Crystal record: VWGe4 (Pmc21)

VWGe4 was derived from VMoGe4 (Pmc21; itself made from MoGe2 by substitution) by replacing Mo by W.

Method
Structure relaxed by r2SCAN in the program VASP. Relaxed separately: PBEsol (Quantum ESPRESSO) and the machine-learned potential PET-OMat-S.

Computing times, on virtual CPUs of a shared server
Method | k-points | One run
r2SCAN (VASP) | 10×4×5 | not given
r2SCAN (GPAW) | 10×4×5 | 3.5 min on 8 CPUs
PBEsol (Quantum ESPRESSO) | 10×4×5 | not given
rSCAN (GPAW) | 10×4×5 | 4.1 min on 8 CPUs
PET-OMat-S | n/a | under 1 s on 1 CPU
One run is the wall time to compute the 12-atom cell from scratch, at fixed geometry with those k-points, plus any analysis of its bands, orbitals and charges, which differs between methods.

The density of states is a broadened average over interpolated bands, and can be 20% or more from the value at the Fermi level itself.

Properties
Property | Method and value
Formation energy (eV/atom) | r2SCAN gives −0.016, PBEsol gives −0.126, PET-OMat-S gives −0.032
Volume per atom (Å³) | r2SCAN gives 15.41, PBEsol gives 15.21, PET-OMat-S gives 15.83
Bulk modulus (GPa) | PET-OMat-S gives 144
Density of states within 0.4 eV of E_F (states/eV per atom) | r2SCAN gives 0.40, PBEsol gives 0.41

It has no band gap in r2SCAN, and the states at the Fermi level are mainly V d and W d.

Stability
At 0 K, PET-OMat-S finds no imaginary vibration in a supercell of 24 atoms.

Structure
data_VWGe4
_symmetry_space_group_name_H-M 'Pmc21'
_symmetry_Int_Tables_number 26
_cell_length_a 3.417
_cell_length_b 8.547
_cell_length_c 6.332
_cell_angle_alpha 90
_cell_angle_beta 90
_cell_angle_gamma 90
loop_
_atom_site_label
_atom_site_fract_x
_atom_site_fract_y
_atom_site_fract_z
V1 0 0.0791 0.7495
Ge1 0.5 0.1121 0.0664
Ge2 0 0.6217 0.4323
Ge3 0 0.2015 0.3664
Ge4 0.5 0.712 0.1349
W1 0.5 0.4213 0.2504